Orthorhombic Sc2PdGa2 from first principles

This crystal was derived from Sc2NiGa2 (Amm2) by replacing Ni by Pd.

Method
r2SCAN: meta-GGA DFT (VASP), gave the structure
PBEsol: plane-wave DFT (VASP), relaxed for itself
MACE-MPA-0: machine-learned potential, relaxed for itself
vdW-DF3-opt1: plane-wave DFT (Quantum ESPRESSO), at the r2SCAN geometry

Computing times, on virtual CPUs of a shared Intel Xeon server
Method | k-points | One run
r2SCAN (VASP) | 11×9×9 | not given
r2SCAN (GPAW) | 11×9×9 | 3.6 min on 8 CPUs
PBEsol (VASP) | 11×9×9 | not given
vdW-DF3-opt1 (Quantum ESPRESSO) | 11×9×9 | not given
MACE-MPA-0 | n/a | under 1 s on 1 CPU
One run is the wall time to compute the 5-atom cell from scratch, at fixed geometry with those k-points, plus any analysis of its bands, orbitals and charges, which differs between methods.

vdW-DF3-opt1 is a nonlocal van der Waals functional of the third generation, whose exchange and kernel were fitted together to molecular dimers. The density of states is a broadened average over interpolated bands, and can be 20% or more from the value at the Fermi level itself.

Properties
Formation energy (eV/atom): r2SCAN gives −0.768, PBEsol gives −0.744, MACE-MPA-0 gives −0.723
Volume per atom (Å³): r2SCAN gives 18.10, PBEsol gives 17.59, MACE-MPA-0 gives 18.13
Bulk modulus (GPa): MACE-MPA-0 gives 83
Density of states at E_F (states/eV per atom): r2SCAN gives 0.58, PBEsol gives 0.68, vdW-DF3-opt1 gives 0.69

It has no band gap in r2SCAN.

Stability
At 0 K, MACE-MPA-0 finds it unstable, with imaginary vibration in a supercell of 80 atoms (down to 60i cm⁻¹).

Structure
The crystal is orthorhombic (Amm2). Its primitive cell in POSCAR format:
Sc2PdGa2
1.0
0 3.2003 0
6.5983 0 2.1432
6.5983 0 -2.1432
Sc Pd Ga
2 1 2
Direct
0 0.9966 0.9966
0 0.7559 0.7559
0.5 0.5753 0.5753
0.5 0.3779 0.3779
0.5 0.1794 0.1794